Relaxed structures: Cu2ZnSiS3Te

In Cu2ZnSiS3Te, every Zn atom was replaced by Mg, Mn or Ni. Each began in the structure of Cu2ZnSiS3Te, and the atoms and the lattice relaxed within its symmetry.

Cu2ZnSiS3Te (Cm), relaxed in PBEsol (our DFT code):
{"group": "Cm", "cell": {"a": 7.672, "b": 7.515, "c": 6.553, "beta": 124.83}, "sites": [["Cu", "4b", 0.4978, 0.2821, 0.999], ["S", "2a", 0.1365, 0, 0.2909], ["S", "4b", 0.1421, 0.2337, 0.7791], ["Si", "2a", 0.035, 0, 0.538], ["Te", "2a", 0.1407, 0.5, 0.257], ["Zn", "2a", 0.0074, 0.5, 0.5409]]}

Cu2ZnSiS3Te (Cm), relaxed in r2SCAN+rVV10 (our DFT code):
{"group": "Cm", "cell": {"a": 7.69, "b": 7.529, "c": 6.587, "beta": 124.76}, "sites": [["Cu", "4b", 0.4982, 0.2822, 0.9996], ["S", "2a", 0.1373, 0, 0.2946], ["S", "4b", 0.1406, 0.2324, 0.776], ["Si", "2a", 0.0348, 0, 0.5379], ["Te", "2a", 0.142, 0.5, 0.2586], ["Zn", "2a", 0.0078, 0.5, 0.5407]]}

Cu2ZnSiS3Te (Cm), relaxed in HISS (our DFT code):
{"group": "Cm", "cell": {"a": 7.733, "b": 7.555, "c": 6.653, "beta": 124.58}, "sites": [["Cu", "4b", 0.4993, 0.2798, 0.0011], ["S", "2a", 0.138, 0, 0.3012], ["S", "4b", 0.1374, 0.23, 0.7696], ["Si", "2a", 0.0346, 0, 0.5381], ["Te", "2a", 0.147, 0.5, 0.2642], ["Zn", "2a", 0.0065, 0.5, 0.5382]]}

Cu2ZnSiS3Te (Cm), relaxed in HSE06 (our DFT code):
{"group": "Cm", "cell": {"a": 7.769, "b": 7.594, "c": 6.665, "beta": 124.64}, "sites": [["Cu", "4b", 0.4988, 0.2803, 0.0007], ["S", "2a", 0.1372, 0, 0.2993], ["S", "4b", 0.1384, 0.2299, 0.7717], ["Si", "2a", 0.0346, 0, 0.5381], ["Te", "2a", 0.1464, 0.5, 0.2623], ["Zn", "2a", 0.0069, 0.5, 0.5385]]}

Cu2ZnSiS3Te (Cm), relaxed in LDA (CP2K):
{"group": "Cm", "cell": {"a": 7.609, "b": 7.447, "c": 6.517, "beta": 124.73}, "sites": [["Cu", "4b", 0.4974, 0.2834, 0.9982], ["S", "2a", 0.137, 0, 0.2914], ["S", "4b", 0.1419, 0.2342, 0.7789], ["Si", "2a", 0.0356, 0, 0.5382], ["Te", "2a", 0.1408, 0.5, 0.2577], ["Zn", "2a", 0.0073, 0.5, 0.5415]]}

Cu2MgSiS3Te (Cm), relaxed in PBEsol (our DFT code):
{"group": "Cm", "cell": {"a": 7.866, "b": 7.867, "c": 6.422, "beta": 125.8}, "sites": [["Cu", "4b", 0.4983, 0.2749, 0.9977], ["Mg", "2a", 0.0088, 0.5, 0.5674], ["S", "2a", 0.1225, 0, 0.2724], ["S", "4b", 0.1478, 0.2203, 0.7818], ["Si", "2a", 0.0323, 0, 0.5309], ["Te", "2a", 0.1435, 0.5, 0.2535]]}

Cu2MgSiS3Te (Cm), relaxed in r2SCAN+rVV10 (our DFT code):
{"group": "Cm", "cell": {"a": 7.885, "b": 7.852, "c": 6.476, "beta": 125.74}, "sites": [["Cu", "4b", 0.4983, 0.2756, 0.9985], ["Mg", "2a", 0.0092, 0.5, 0.5633], ["S", "2a", 0.1251, 0, 0.2789], ["S", "4b", 0.1453, 0.2205, 0.7783], ["Si", "2a", 0.0326, 0, 0.5319], ["Te", "2a", 0.1453, 0.5, 0.2554]]}

Cu2MgSiS3Te (Cm), relaxed in HISS (our DFT code):
{"group": "Cm", "cell": {"a": 7.943, "b": 7.855, "c": 6.553, "beta": 125.7}, "sites": [["Cu", "4b", 0.4994, 0.2753, 0.0003], ["Mg", "2a", 0.0076, 0.5, 0.5561], ["S", "2a", 0.1265, 0, 0.2882], ["S", "4b", 0.1417, 0.2194, 0.7726], ["Si", "2a", 0.0326, 0, 0.5334], ["Te", "2a", 0.1504, 0.5, 0.2595]]}

Cu2MgSiS3Te (Cm), relaxed in HSE06 (our DFT code):
{"group": "Cm", "cell": {"a": 7.96, "b": 7.874, "c": 6.567, "beta": 125.67}, "sites": [["Cu", "4b", 0.499, 0.2757, 0.9997], ["Mg", "2a", 0.0079, 0.5, 0.5569], ["S", "2a", 0.1267, 0, 0.2868], ["S", "4b", 0.1425, 0.2201, 0.7742], ["Si", "2a", 0.0325, 0, 0.5332], ["Te", "2a", 0.1492, 0.5, 0.2583]]}

Cu2MgSiS3Te (Cm), relaxed in LDA (CP2K):
{"group": "Cm", "cell": {"a": 7.814, "b": 7.801, "c": 6.411, "beta": 125.59}, "sites": [["Cu", "4b", 0.4976, 0.2765, 0.9975], ["Mg", "2a", 0.0077, 0.5, 0.5608], ["S", "2a", 0.1201, 0, 0.2721], ["S", "4b", 0.1489, 0.2196, 0.7847], ["Si", "2a", 0.0336, 0, 0.5334], ["Te", "2a", 0.1451, 0.5, 0.2526]]}

Cu2MnSiS3Te (Cm), spin-polarized, not the ground state, relaxed in PBEsol (our DFT code):
{"group": "Cm", "cell": {"a": 7.734, "b": 7.683, "c": 6.452, "beta": 125.28}, "sites": [["Cu", "4b", 0.4978, 0.2776, 0.9959], ["Mn", "2a", 0.0103, 0.5, 0.5658], ["S", "2a", 0.1336, 0, 0.281], ["S", "4b", 0.1443, 0.2274, 0.7769], ["Si", "2a", 0.0326, 0, 0.5305], ["Te", "2a", 0.1387, 0.5, 0.2602]]}

Cu2MnSiS3Te (Cm), spin-polarized, not the ground state, relaxed in r2SCAN+rVV10 (our DFT code):
{"group": "Cm", "cell": {"a": 7.806, "b": 7.763, "c": 6.482, "beta": 125.39}, "sites": [["Cu", "4b", 0.498, 0.2767, 0.9972], ["Mn", "2a", 0.0105, 0.5, 0.5643], ["S", "2a", 0.1299, 0, 0.2819], ["S", "4b", 0.1439, 0.2236, 0.7761], ["Si", "2a", 0.0325, 0, 0.5312], ["Te", "2a", 0.1426, 0.5, 0.2591]]}

Cu2MnSiS3Te (Cm), spin-polarized, not the ground state, relaxed in HISS (our DFT code):
{"group": "Cm", "cell": {"a": 7.917, "b": 7.831, "c": 6.559, "beta": 125.51}, "sites": [["Cu", "4b", 0.4991, 0.2755, 0.9999], ["Mn", "2a", 0.0085, 0.5, 0.5563], ["S", "2a", 0.1272, 0, 0.2885], ["S", "4b", 0.1416, 0.22, 0.7723], ["Si", "2a", 0.0325, 0, 0.5333], ["Te", "2a", 0.1498, 0.5, 0.2606]]}

Cu2MnSiS3Te (Cm), spin-polarized, not the ground state, relaxed in HSE06 (our DFT code):
{"group": "Cm", "cell": {"a": 7.921, "b": 7.834, "c": 6.571, "beta": 125.44}, "sites": [["Cu", "4b", 0.4988, 0.2759, 0.999], ["Mn", "2a", 0.0089, 0.5, 0.5578], ["S", "2a", 0.1285, 0, 0.2877], ["S", "4b", 0.1421, 0.2213, 0.7732], ["Si", "2a", 0.0323, 0, 0.5327], ["Te", "2a", 0.148, 0.5, 0.2604]]}

Cu2MnSiS3Te (Cm), spin-polarized, not the ground state, relaxed in LDA (CP2K):
{"group": "Cm", "cell": {"a": 7.665, "b": 7.619, "c": 6.417, "beta": 125.29}, "sites": [["Cu", "4b", 0.4967, 0.2798, 0.9951], ["Mn", "2a", 0.0125, 0.5, 0.5668], ["S", "2a", 0.1358, 0, 0.2832], ["S", "4b", 0.1431, 0.2276, 0.7764], ["Si", "2a", 0.0333, 0, 0.5307], ["Te", "2a", 0.1383, 0.5, 0.2593]]}

Cu2NiSiS3Te (Cm), spin-polarized, relaxed in PBEsol (our DFT code):
{"group": "Cm", "cell": {"a": 7.51, "b": 7.32, "c": 6.491, "beta": 125.13}, "sites": [["Cu", "4b", 0.0026, 0.211, 0.0035], ["Ni", "2a", 0.4833, 0, 0.4428], ["S", "2a", 0.34, 0.5, 0.6973], ["S", "4b", 0.366, 0.2563, 0.2329], ["Si", "2a", 0.465, 0.5, 0.4675], ["Te", "2a", 0.3751, 0, 0.7365]]}

Cu2NiSiS3Te (Cm), spin-polarized, relaxed in r2SCAN+rVV10 (our DFT code):
{"group": "Cm", "cell": {"a": 7.549, "b": 7.598, "c": 6.434, "beta": 125.07}, "sites": [["Cu", "4b", 0.4971, 0.2824, 0.9993], ["Ni", "2a", 0.0244, 0.5, 0.5756], ["S", "2a", 0.1525, 0, 0.2949], ["S", "4b", 0.1335, 0.2329, 0.7628], ["Si", "2a", 0.0326, 0, 0.5272], ["Te", "2a", 0.1288, 0.5, 0.2613]]}

Cu2NiSiS3Te (Cm), spin-polarized, relaxed in HISS (our DFT code):
{"group": "Cm", "cell": {"a": 7.617, "b": 7.698, "c": 6.52, "beta": 124.65}, "sites": [["Cu", "4b", 0.0006, 0.2222, 0.0027], ["Ni", "2a", 0.0197, 0.5, 0.5697], ["S", "2a", 0.1452, 0, 0.2966], ["S", "4b", 0.1333, 0.2269, 0.7597], ["Si", "2a", 0.0305, 0, 0.5276], ["Te", "2a", 0.1362, 0.5, 0.2643]]}

Cu2NiSiS3Te (Cm), spin-polarized, relaxed in HSE06 (our DFT code):
{"group": "Cm", "cell": {"a": 7.631, "b": 7.721, "c": 6.521, "beta": 124.75}, "sites": [["Cu", "4b", 0.4997, 0.2785, 0.0017], ["Ni", "2a", 0.0214, 0.5, 0.573], ["S", "2a", 0.1467, 0, 0.2957], ["S", "4b", 0.1335, 0.228, 0.7604], ["Si", "2a", 0.0306, 0, 0.527], ["Te", "2a", 0.1341, 0.5, 0.2633]]}
